Relaxed structures: MgSiAs2

In MgSiAs2, one Mg atom in 16 was replaced by Y or Lu. All runs used one cell of 64 atoms, in which the atoms and the lattice relaxed.

Y substituting for Mg in MgSiAs2 (I-42d), 1 in 16, spin-polarized, relaxed in r2SCAN:
{"group": "I-4", "cell": {"a": 11.909, "c": 21.254}, "sites": [["As", "8g", 0.1058, 0.8744, 0.0621], ["As", "8g", 0.1062, 0.3748, 0.5633], ["As", "8g", 0.1065, 0.876, 0.5623], ["As", "8g", 0.1067, 0.375, 0.0615], ["As", "8g", 0.1222, 0.6408, 0.1867], ["As", "8g", 0.1243, 0.145, 0.1873], ["As", "8g", 0.1252, 0.1423, 0.688], ["As", "8g", 0.1327, 0.6506, 0.6841], ["Mg", "2c", 0, 0.5, 0.25], ["Mg", "4e", 0, 0, 0.2492], ["Mg", "8g", 0.0005, 0.7495, 0.3754], ["Mg", "8g", 0.0013, 0.7529, 0.8762], ["Mg", "8g", 0.2496, 0.2501, 0.4996], ["Si", "2a", 0, 0, 0], ["Si", "2b", 0, 0, 0.5], ["Si", "4f", 0, 0.5, 0.5007], ["Si", "8g", 0.0004, 0.2509, 0.1244], ["Si", "8g", 0.0006, 0.2476, 0.6245], ["Si", "8g", 0.2456, 0.746, 0.25], ["Y", "2d", 0, 0.5, 0.75]]}

Y substituting for Mg in MgSiAs2 (I-42d), 1 in 16, spin-polarized, relaxed in PBEsol:
{"group": "I-4", "cell": {"a": 11.947, "c": 21.004}, "sites": [["As", "8g", 0.1059, 0.8745, 0.0622], ["As", "8g", 0.1061, 0.3751, 0.5636], ["As", "8g", 0.1066, 0.8759, 0.5622], ["As", "8g", 0.1066, 0.3749, 0.0613], ["As", "8g", 0.1223, 0.6408, 0.1865], ["As", "8g", 0.1245, 0.1451, 0.1872], ["As", "8g", 0.1251, 0.142, 0.6881], ["As", "8g", 0.1321, 0.6506, 0.6844], ["Mg", "2c", 0, 0.5, 0.25], ["Mg", "4e", 0, 0, 0.2489], ["Mg", "8g", 0.0006, 0.7496, 0.3756], ["Mg", "8g", 0.0012, 0.7527, 0.8759], ["Mg", "8g", 0.2494, 0.2504, 0.4997], ["Si", "2a", 0, 0, 0], ["Si", "2b", 0, 0, 0.5], ["Si", "4f", 0, 0.5, 0.5008], ["Si", "8g", 0.0005, 0.2509, 0.1243], ["Si", "8g", 0.0007, 0.2474, 0.6246], ["Si", "8g", 0.2454, 0.7462, 0.2501], ["Y", "2d", 0, 0.5, 0.75]]}

Lu substituting for Mg in MgSiAs2 (I-42d), 1 in 16, relaxed in r2SCAN:
{"group": "I-4", "cell": {"a": 11.887, "c": 21.289}, "sites": [["As", "8g", 0.1062, 0.8746, 0.0624], ["As", "8g", 0.1066, 0.375, 0.5629], ["As", "8g", 0.1067, 0.8756, 0.5624], ["As", "8g", 0.1067, 0.375, 0.0617], ["As", "8g", 0.123, 0.6415, 0.1869], ["As", "8g", 0.1245, 0.1444, 0.1873], ["As", "8g", 0.1252, 0.1423, 0.6877], ["As", "8g", 0.1296, 0.6482, 0.6853], ["Lu", "2d", 0, 0.5, 0.75], ["Mg", "2c", 0, 0.5, 0.25], ["Mg", "4e", 0, 0, 0.2494], ["Mg", "8g", 0.0003, 0.7494, 0.3754], ["Mg", "8g", 0.0012, 0.7521, 0.8759], ["Mg", "8g", 0.2499, 0.25, 0.4997], ["Si", "2a", 0, 0, 0], ["Si", "2b", 0, 0, 0.5], ["Si", "4f", 0, 0.5, 0.5004], ["Si", "8g", 0.0004, 0.2507, 0.1246], ["Si", "8g", 0.0011, 0.2482, 0.6244], ["Si", "8g", 0.2465, 0.7471, 0.2503]]}

Lu substituting for Mg in MgSiAs2 (I-42d), 1 in 16, relaxed in PBEsol:
{"group": "I-4", "cell": {"a": 11.926, "c": 21.043}, "sites": [["As", "8g", 0.1064, 0.3751, 0.5632], ["As", "8g", 0.1065, 0.8749, 0.0624], ["As", "8g", 0.1066, 0.3747, 0.0615], ["As", "8g", 0.1066, 0.8756, 0.5623], ["As", "8g", 0.123, 0.6414, 0.1867], ["As", "8g", 0.1246, 0.1446, 0.1872], ["As", "8g", 0.1253, 0.1421, 0.6878], ["As", "8g", 0.1293, 0.6487, 0.6857], ["Lu", "2d", 0, 0.5, 0.75], ["Mg", "2c", 0, 0.5, 0.25], ["Mg", "4e", 0, 0, 0.2492], ["Mg", "8g", 0.0005, 0.7494, 0.3756], ["Mg", "8g", 0.0011, 0.7516, 0.8754], ["Mg", "8g", 0.2497, 0.7497, 0.0002], ["Si", "2a", 0, 0, 0], ["Si", "2b", 0, 0, 0.5], ["Si", "4f", 0, 0.5, 0.5005], ["Si", "8g", 0.0003, 0.2506, 0.1244], ["Si", "8g", 0.0011, 0.248, 0.6245], ["Si", "8g", 0.2462, 0.7469, 0.2503]]}
